Relaxed structures: Ni12Sn3Sb

The amount of Mn in Ni12Sn3Sb was varied, by putting it in place of one Ni atom (site 2 of 5) in cells of 32 and 16 atoms. In each cell the atoms and the lattice relaxed.

Ni12Sn3Sb (P4/mmm), relaxed in PBEsol:
{"group": "P4/mmm", "cell": {"a": 3.677, "c": 14.705}, "sites": [["Ni", "1a", 0, 0, 0], ["Ni", "1b", 0, 0, 0.5], ["Ni", "2g", 0, 0, 0.2514], ["Ni", "4i", 0, 0.5, 0.1251], ["Ni", "4i", 0, 0.5, 0.376], ["Sb", "1d", 0.5, 0.5, 0.5], ["Sn", "1c", 0.5, 0.5, 0], ["Sn", "2h", 0.5, 0.5, 0.2491]]}

Mn substituting for Ni (site 2 of 5) in Ni12Sn3Sb (P4/mmm), 4.17% Mn, spin-polarized, relaxed in r2SCAN:
{"group": "I4/mmm", "cell": {"a": 5.248, "c": 29.433}, "sites": [["Mn", "2a", 0, 0, 0], ["Ni", "2b", 0, 0, 0.5], ["Ni", "4e", 0, 0, 0.1241], ["Ni", "4e", 0, 0, 0.2504], ["Ni", "4e", 0, 0, 0.374], ["Ni", "16m", 0.2469, 0.2469, 0.4375], ["Ni", "16m", 0.249, 0.249, 0.1877], ["Sb", "4c", 0, 0.5, 0], ["Sn", "4d", 0, 0.5, 0.25], ["Sn", "8g", 0, 0.5, 0.1257]]}

Mn substituting for Ni (site 2 of 5) in Ni12Sn3Sb (P4/mmm), 4.17% Mn, spin-polarized, relaxed in PBEsol:
{"group": "I4/mmm", "cell": {"a": 5.216, "c": 29.395}, "sites": [["Mn", "2a", 0, 0, 0], ["Ni", "2b", 0, 0, 0.5], ["Ni", "4e", 0, 0, 0.1243], ["Ni", "4e", 0, 0, 0.2503], ["Ni", "4e", 0, 0, 0.3745], ["Ni", "16m", 0.2481, 0.2481, 0.4378], ["Ni", "16m", 0.2493, 0.2493, 0.1876], ["Sb", "4c", 0, 0.5, 0], ["Sn", "4d", 0, 0.5, 0.25], ["Sn", "8g", 0, 0.5, 0.1255]]}

Mn substituting for Ni (site 2 of 5) in Ni12Sn3Sb (P4/mmm), 8.33% Mn, spin-polarized, relaxed in r2SCAN:
{"group": "P4/mmm", "cell": {"a": 3.728, "c": 14.718}, "sites": [["Mn", "1b", 0, 0, 0.5], ["Ni", "1a", 0, 0, 0], ["Ni", "2g", 0, 0, 0.2479], ["Ni", "4i", 0, 0.5, 0.1241], ["Ni", "4i", 0, 0.5, 0.3737], ["Sb", "1d", 0.5, 0.5, 0.5], ["Sn", "1c", 0.5, 0.5, 0], ["Sn", "2h", 0.5, 0.5, 0.248]]}

Mn substituting for Ni (site 2 of 5) in Ni12Sn3Sb (P4/mmm), 8.33% Mn, spin-polarized, relaxed in PBEsol:
{"group": "P4/mmm", "cell": {"a": 3.695, "c": 14.727}, "sites": [["Mn", "1b", 0, 0, 0.5], ["Ni", "1a", 0, 0, 0], ["Ni", "2g", 0, 0, 0.2483], ["Ni", "4i", 0, 0.5, 0.1243], ["Ni", "4i", 0, 0.5, 0.3744], ["Sb", "1d", 0.5, 0.5, 0.5], ["Sn", "1c", 0.5, 0.5, 0], ["Sn", "2h", 0.5, 0.5, 0.2487]]}
